Relaxed structures: W3Mo3Al2

In W3Mo3Al2, one Al atom in 8 was replaced by Ga or Ge. All runs used one cell of 32 atoms, in which the atoms and the lattice relaxed.

W3Mo3Al2 (R32), relaxed in r2SCAN+rVV10:
{"group": "R32", "cell": {"a": 6.999, "c": 8.573}, "sites": [["Al", "6c", 0, 0, 0.2519], ["Mo", "9e", 0, 0.7484, 0.5], ["W", "9d", 0, 0.2482, 0]]}

W3Mo3Al2 (R32), relaxed in HISS:
{"group": "R32", "cell": {"a": 6.969, "c": 8.538}, "sites": [["Al", "6c", 0, 0, 0.2522], ["Mo", "9e", 0, 0.7483, 0.5], ["W", "9d", 0, 0.2481, 0]]}

W3Mo3Al2 (R32), relaxed in HSE06:
{"group": "R32", "cell": {"a": 6.988, "c": 8.561}, "sites": [["Al", "6c", 0, 0, 0.2524], ["Mo", "9e", 0, 0.7483, 0.5], ["W", "9d", 0, 0.2481, 0]]}

Ga substituting for Al in W3Mo3Al2 (R32), 1 in 8, relaxed in r2SCAN:
{"group": "R3", "cell": {"a": 14.025, "c": 8.59}, "sites": [["Al", "3a", 0, 0, 0.7481], ["Al", "9b", 0, 0.5, 0.748], ["Al", "9b", 0, 0.5, 0.252], ["Ga", "3a", 0, 0, 0.2522], ["Mo", "9b", 0.0002, 0.6261, 0.5002], ["Mo", "9b", 0.041, 0.2076, 0.8331], ["Mo", "9b", 0.1259, 0.0001, 0.5], ["Mo", "9b", 0.1666, 0.4591, 0.8334], ["W", "9b", 0, 0.8758, 0.9997], ["W", "9b", 0.0425, 0.3335, 0.3332], ["W", "9b", 0.0426, 0.8332, 0.3333], ["W", "9b", 0.1667, 0.7094, 0.3336]]}

Ga substituting for Al in W3Mo3Al2 (R32), 1 in 8, relaxed in PBEsol:
{"group": "R3", "cell": {"a": 13.963, "c": 8.551}, "sites": [["Al", "3a", 0, 0, 0.2522], ["Al", "9b", 0.1667, 0.8333, 0.5856], ["Al", "9b", 0.1667, 0.3334, 0.081], ["Ga", "3a", 0, 0, 0.7475], ["Mo", "9b", 0.0001, 0.1259, 0.5], ["Mo", "9b", 0.0407, 0.7072, 0.8331], ["Mo", "9b", 0.0408, 0.2075, 0.8333], ["Mo", "9b", 0.1667, 0.4591, 0.8335], ["W", "9b", 0.0001, 0.3758, 0.0002], ["W", "9b", 0.0428, 0.8334, 0.3331], ["W", "9b", 0.1242, 0.1242, 0.0003], ["W", "9b", 0.1665, 0.7093, 0.3334]]}

Ga substituting for Al in W3Mo3Al2 (R32), 1 in 8, relaxed in HSE06:
{"group": "R3", "cell": {"a": 13.975, "c": 8.561}, "sites": [["Al", "3a", 0, 0, 0.7477], ["Al", "9b", 0, 0.5, 0.7477], ["Al", "9b", 0.0001, 0.5, 0.2524], ["Ga", "3a", 0, 0, 0.2526], ["Mo", "9b", 0.0002, 0.6261, 0.5002], ["Mo", "9b", 0.0409, 0.2076, 0.8331], ["Mo", "9b", 0.1259, 0.0001, 0.5001], ["Mo", "9b", 0.1665, 0.4591, 0.8334], ["W", "9b", 0, 0.8758, 0.9996], ["W", "9b", 0.0425, 0.3335, 0.3332], ["W", "9b", 0.0426, 0.8332, 0.3333], ["W", "9b", 0.1667, 0.7095, 0.3336]]}

Ge substituting for Al in W3Mo3Al2 (R32), 1 in 8, relaxed in r2SCAN:
{"group": "R3", "cell": {"a": 14.024, "c": 8.587}, "sites": [["Al", "3a", 0, 0, 0.252], ["Al", "9b", 0.1666, 0.3334, 0.0812], ["Al", "9b", 0.1667, 0.3333, 0.5853], ["Ge", "3a", 0, 0, 0.7475], ["Mo", "9b", 0.0001, 0.1259, 0.5], ["Mo", "9b", 0.0407, 0.7071, 0.8331], ["Mo", "9b", 0.0407, 0.2074, 0.8332], ["Mo", "9b", 0.1667, 0.459, 0.8337], ["W", "9b", 0.0003, 0.3758, 0.0003], ["W", "9b", 0.0429, 0.8334, 0.3329], ["W", "9b", 0.1243, 0.1243, 0.0005], ["W", "9b", 0.1663, 0.7093, 0.3333]]}

Ge substituting for Al in W3Mo3Al2 (R32), 1 in 8, relaxed in PBEsol:
{"group": "R3", "cell": {"a": 13.964, "c": 8.548}, "sites": [["Al", "3a", 0, 0, 0.2523], ["Al", "9b", 0.1666, 0.3334, 0.081], ["Al", "9b", 0.1667, 0.3333, 0.5856], ["Ge", "3a", 0, 0, 0.7472], ["Mo", "9b", 0.0001, 0.1259, 0.5], ["Mo", "9b", 0.0407, 0.7071, 0.8331], ["Mo", "9b", 0.0407, 0.2074, 0.8332], ["Mo", "9b", 0.1667, 0.459, 0.8337], ["W", "9b", 0.0002, 0.3758, 0.0003], ["W", "9b", 0.0429, 0.8334, 0.3329], ["W", "9b", 0.1243, 0.1243, 0.0005], ["W", "9b", 0.1663, 0.7093, 0.3333]]}

Ge substituting for Al in W3Mo3Al2 (R32), 1 in 8, relaxed in r2SCAN+rVV10:
{"group": "R3", "cell": {"a": 13.993, "c": 8.569}, "sites": [["Al", "3a", 0, 0, 0.252], ["Al", "9b", 0.1666, 0.3334, 0.0812], ["Al", "9b", 0.1667, 0.3333, 0.5854], ["Ge", "3a", 0, 0, 0.7475], ["Mo", "9b", 0.0001, 0.1259, 0.5], ["Mo", "9b", 0.0407, 0.7071, 0.8331], ["Mo", "9b", 0.0407, 0.2073, 0.8332], ["Mo", "9b", 0.1667, 0.459, 0.8337], ["W", "9b", 0.0002, 0.3758, 0.0003], ["W", "9b", 0.0429, 0.8334, 0.3329], ["W", "9b", 0.1243, 0.1242, 0.0005], ["W", "9b", 0.1663, 0.7093, 0.3333]]}

Ge substituting for Al in W3Mo3Al2 (R32), 1 in 8, relaxed in HISS:
{"group": "R3", "cell": {"a": 13.932, "c": 8.532}, "sites": [["Al", "3a", 0, 0, 0.2524], ["Al", "9b", 0, 0.5, 0.2524], ["Al", "9b", 0.1666, 0.3334, 0.0808], ["Ge", "3a", 0, 0, 0.7472], ["Mo", "9b", 0.0001, 0.1259, 0.5], ["Mo", "9b", 0.0406, 0.2072, 0.8331], ["Mo", "9b", 0.0406, 0.707, 0.8331], ["Mo", "9b", 0.1667, 0.4591, 0.8337], ["W", "9b", 0.0002, 0.3759, 0.0002], ["W", "9b", 0.0429, 0.8334, 0.3329], ["W", "9b", 0.1243, 0.1242, 0.0005], ["W", "9b", 0.1663, 0.7093, 0.3334]]}

Ge substituting for Al in W3Mo3Al2 (R32), 1 in 8, relaxed in HSE06:
{"group": "R3", "cell": {"a": 13.973, "c": 8.556}, "sites": [["Al", "3a", 0, 0, 0.2525], ["Al", "9b", 0.1666, 0.3334, 0.0807], ["Al", "9b", 0.1666, "1/3", 0.5858], ["Ge", "3a", 0, 0, 0.7471], ["Mo", "9b", 0.0001, 0.1259, 0.5], ["Mo", "9b", 0.0406, 0.707, 0.8331], ["Mo", "9b", 0.0407, 0.2073, 0.8332], ["Mo", "9b", 0.1667, 0.4591, 0.8337], ["W", "9b", 0.0003, 0.3759, 0.0003], ["W", "9b", 0.043, 0.8334, 0.3329], ["W", "9b", 0.1243, 0.1242, 0.0006], ["W", "9b", 0.1663, 0.7093, 0.3333]]}
